Relaxed structures: Nb3In

The amount of V in Nb3In was varied, by putting it in place of one In atom in cells of 32 and 16 atoms. In each cell the atoms and the lattice relaxed.

V substituting for In in Nb3In (Pm-3n), 12.5% V, relaxed in r2SCAN (our DFT code):
{"group": "Im-3", "cell": {"a": 10.576}, "sites": [["In", "6b", 0, 0, 0.5], ["In", "8c", 0.25, 0.25, 0.25], ["Nb", "24g", 0, 0.2446, 0.1205], ["Nb", "24g", 0, 0.2499, 0.3749], ["V", "2a", 0, 0, 0]]}

V substituting for In in Nb3In (Pm-3n), 12.5% V, relaxed in PBEsol (our DFT code):
{"group": "Im-3", "cell": {"a": 10.486}, "sites": [["In", "6b", 0, 0, 0.5], ["In", "8c", 0.25, 0.25, 0.25], ["Nb", "24g", 0, 0.2443, 0.121], ["Nb", "24g", 0, 0.2498, 0.3755], ["V", "2a", 0, 0, 0]]}

V substituting for In in Nb3In (Pm-3n), 12.5% V, relaxed in HISS (our DFT code):
{"group": "Im-3", "cell": {"a": 10.519}, "sites": [["In", "6b", 0, 0, 0.5], ["In", "8c", 0.25, 0.25, 0.25], ["Nb", "24g", 0, 0.2455, 0.1181], ["Nb", "24g", 0, 0.2513, 0.3727], ["V", "2a", 0, 0, 0]]}

V substituting for In in Nb3In (Pm-3n), 12.5% V, relaxed in HSE06 (our DFT code):
{"group": "Im-3", "cell": {"a": 10.533}, "sites": [["In", "6b", 0, 0, 0.5], ["In", "8c", 0.25, 0.25, 0.25], ["Nb", "24g", 0, 0.2452, 0.1186], ["Nb", "24g", 0, 0.251, 0.3735], ["V", "2a", 0, 0, 0]]}

V substituting for In in Nb3In (Pm-3n), 25% V, relaxed in r2SCAN (our DFT code):
{"group": "Fm-3", "cell": {"a": 10.552}, "sites": [["In", "4b", 0, 0, 0.5], ["In", "8c", 0.25, 0.25, 0.25], ["Nb", "48h", 0, 0.2419, 0.121], ["V", "4a", 0, 0, 0]]}

V substituting for In in Nb3In (Pm-3n), 25% V, relaxed in PBEsol (our DFT code):
{"group": "Fm-3", "cell": {"a": 10.46}, "sites": [["In", "4b", 0, 0, 0.5], ["In", "8c", 0.25, 0.25, 0.25], ["Nb", "48h", 0, 0.2422, 0.1211], ["V", "4a", 0, 0, 0]]}

V substituting for In in Nb3In (Pm-3n), 25% V, relaxed in LAK (VASP):
{"group": "Fm-3", "cell": {"a": 10.778}, "sites": [["In", "4b", 0, 0, 0.5], ["In", "8c", 0.25, 0.25, 0.25], ["Nb", "48h", 0, 0.2407, 0.1218], ["V", "4a", 0, 0, 0]]}

V substituting for In in Nb3In (Pm-3n), 25% V, relaxed in HISS (our DFT code):
{"group": "Fm-3", "cell": {"a": 10.509}, "sites": [["In", "4b", 0, 0, 0.5], ["In", "8c", 0.25, 0.25, 0.25], ["Nb", "48h", 0, 0.2404, 0.1209], ["V", "4a", 0, 0, 0]]}

V substituting for In in Nb3In (Pm-3n), 25% V, relaxed in HSE06 (our DFT code):
{"group": "Fm-3", "cell": {"a": 10.519}, "sites": [["In", "4b", 0, 0, 0.5], ["In", "8c", 0.25, 0.25, 0.25], ["Nb", "48h", 0, 0.2402, 0.1207], ["V", "4a", 0, 0, 0]]}
